Relaxed structures: Fe3Co2Ni7

One point defect at a time was put into Fe3Co2Ni7: Co vacancy; C interstitial. The perfect cell has 24 atoms. Its lattice was held, and the atoms relaxed.

Fe3Co2Ni7 (Amm2), spin-polarized, relaxed in r2SCAN:
{"group": "Amm2", "cell": {"a": 3.515, "b": 14.896, "c": 4.979}, "sites": [["Co", "4e", 0.5, 0.0834, 0.919], ["Fe", "2a", 0, 0, 0.6785], ["Fe", "4d", 0, 0.1653, 0.1611], ["Ni", "2a", 0, 0, 0.1802], ["Ni", "4d", 0, 0.1678, 0.6607], ["Ni", "4e", 0.5, 0.0831, 0.4199], ["Ni", "4e", 0.5, 0.25, 0.91]]}

A neutral Co vacancy in Fe3Co2Ni7 (Amm2), 24-atom cell, spin-polarized, relaxed in PBEsol:
23
Lattice="-3.4675 0 -4.9436 3.4675 0 -4.9436 0 -7.409 -2.4718" pbc="T T T"
Ni 0.002 -4.94 -10.703
Ni -0.009 -7.406 -8.277
Fe 0.042 -0.032 -8.313
Fe 0.002 -4.954 -8.224
Ni 0.006 -2.475 -8.21
Co -1.734 -6.187 -7.034
Co 1.734 -6.178 -7.01
Ni -1.734 -3.7 -6.973
Ni 1.734 -3.685 -6.972
Ni -1.734 -1.222 -7.009
Ni 1.734 -1.248 -7.014
Ni -0.002 -4.94 -5.759
Fe -3.424 -2.423 -5.708
Fe -0.044 -2.423 -5.708
Ni -1.734 -6.183 -4.553
Ni 1.734 -6.193 -4.56
Ni -1.734 -3.687 -4.495
Ni 1.734 -3.697 -4.514
Co 1.734 -1.236 -4.538
Fe -0.042 -0.032 -3.369
Ni 0.009 -7.406 -3.333
Fe -0.002 -4.954 -3.28
Ni -0.006 -2.475 -3.266

A neutral Co vacancy in Fe3Co2Ni7 (Amm2), 24-atom cell, spin-polarized, relaxed in r2SCAN:
23
Lattice="-3.515 0 -4.9788 3.515 0 -4.9788 0 -7.4481 -2.4894" pbc="T T T"
Ni 0.017 -4.958 -10.774
Ni -0.009 -7.437 -8.353
Fe 0.02 -0.035 -8.371
Fe -0.009 -4.976 -8.281
Ni 0.007 -2.497 -8.255
Co -1.757 -6.253 -7.093
Co 1.757 -6.203 -7.072
Ni -1.757 -1.223 -7.064
Ni 1.757 -1.243 -7.07
Ni -1.757 -3.701 -7.013
Ni 1.757 -3.706 -7.016
Ni -0.017 -4.958 -5.795
Fe -3.467 -2.431 -5.74
Fe -0.048 -2.431 -5.74
Ni -1.757 -6.229 -4.585
Ni 1.757 -6.216 -4.607
Co 1.757 -1.245 -4.577
Ni -1.757 -3.721 -4.52
Ni 1.757 -3.726 -4.544
Ni 0.009 -7.437 -3.374
Fe -0.02 -0.035 -3.392
Fe 0.009 -4.976 -3.302
Ni -0.007 -2.497 -3.276

A neutral C interstitial in Fe3Co2Ni7 (Amm2), 24-atom cell, spin-polarized, relaxed in PBEsol:
25
Lattice="-3.4675 0 -4.9436 3.4675 0 -4.9436 0 -7.409 -2.4718" pbc="T T T"
Fe 0.003 -7.359 -10.796
Ni -0.002 -4.882 -10.758
Ni -0.1 -7.359 -8.307
C 1.734 -7.359 -8.283
Fe -0.036 -4.861 -8.275
Ni -0.008 -2.428 -8.285
Ni 1.734 -1.253 -7.105
Ni -1.734 -1.206 -7.07
Co -1.734 -6.111 -7.044
Co 1.734 -6.065 -7.011
Ni -1.734 -3.661 -7.031
Ni 1.734 -3.662 -7.043
Fe -0.003 -7.359 -5.852
Ni 0.002 -4.882 -5.814
Fe -3.435 -2.448 -5.802
Fe -0.033 -2.448 -5.802
Ni -1.734 -6.054 -4.631
Ni 1.734 -6.106 -4.601
Ni 1.734 -3.651 -4.579
Ni -1.734 -3.646 -4.553
Co -1.734 -1.2 -4.572
Co 1.734 -1.245 -4.541
Ni 0.1 -7.359 -3.363
Fe 0.036 -4.861 -3.331
Ni 0.008 -2.428 -3.342

A neutral C interstitial in Fe3Co2Ni7 (Amm2), 24-atom cell, spin-polarized, relaxed in r2SCAN:
25
Lattice="-3.515 0 -4.9788 3.515 0 -4.9788 0 -7.4481 -2.4894" pbc="T T T"
Fe -0.006 -7.398 -10.887
Ni -0.005 -4.903 -10.819
Ni -0.081 -7.398 -8.39
C 1.757 -7.398 -8.369
Fe -0.036 -4.886 -8.324
Ni -0.009 -2.446 -8.329
Ni 1.757 -1.261 -7.164
Co -1.757 -6.144 -7.107
Co 1.757 -6.098 -7.071
Ni -1.757 -3.675 -7.069
Ni 1.757 -3.678 -7.079
Ni -1.757 -1.206 -7.116
Fe 0.006 -7.398 -5.908
Ni 0.005 -4.903 -5.84
Fe -3.484 -2.462 -5.834
Fe -0.031 -2.462 -5.834
Ni -1.757 -6.085 -4.674
Ni 1.757 -6.146 -4.629
Ni -1.757 -3.669 -4.575
Ni 1.757 -3.675 -4.595
Co -1.757 -1.205 -4.617
Co 1.757 -1.248 -4.581
Ni 0.081 -7.398 -3.412
Fe 0.036 -4.886 -3.345
Ni 0.009 -2.446 -3.35
